Monoclinic TaNbBi2 from first principles

This crystal was modelled from NbBi (I41md; itself made from TaAs by substitution) by replacing 50% of the Nb by Ta in an ordered pattern.

Method
We optimised the atoms and lattice with plane-wave PBE in GPAW, keeping the symmetry.

Computing times, on virtual CPUs of a shared server
Method | k-points | One run
PBE (GPAW) | 7×7×7 | 2.8 min on 8 CPUs
r2SCAN (VASP) | 7×7×7 | not given
One run is the wall time to compute the 8-atom cell from scratch, at fixed geometry with those k-points, plus any analysis of its bands, orbitals and charges, which differs between methods.

Properties
Property | PBE
Formation energy (eV/atom) | 0.411
Volume per atom (Å³) | 23.19

It has no band gap in PBE. The machine-learned potential SevenNet-0 has no result, as it relaxes the crystal to another structure.

Stability
In PBE it is unstable against its elements.

Structure
data_TaNbBi2
_symmetry_space_group_name_H-M 'Pc'
_symmetry_Int_Tables_number 7
_cell_length_a 5.434
_cell_length_b 5.435
_cell_length_c 6.843
_cell_angle_alpha 90
_cell_angle_beta 113.38
_cell_angle_gamma 90
loop_
_atom_site_label
_atom_site_fract_x
_atom_site_fract_y
_atom_site_fract_z
Nb1 0.2511 0.1266 0.4976
Ta1 0.7451 0.6232 0.4951
Bi1 0.6712 0.1236 0.3383
Bi2 0.1674 0.6262 0.3386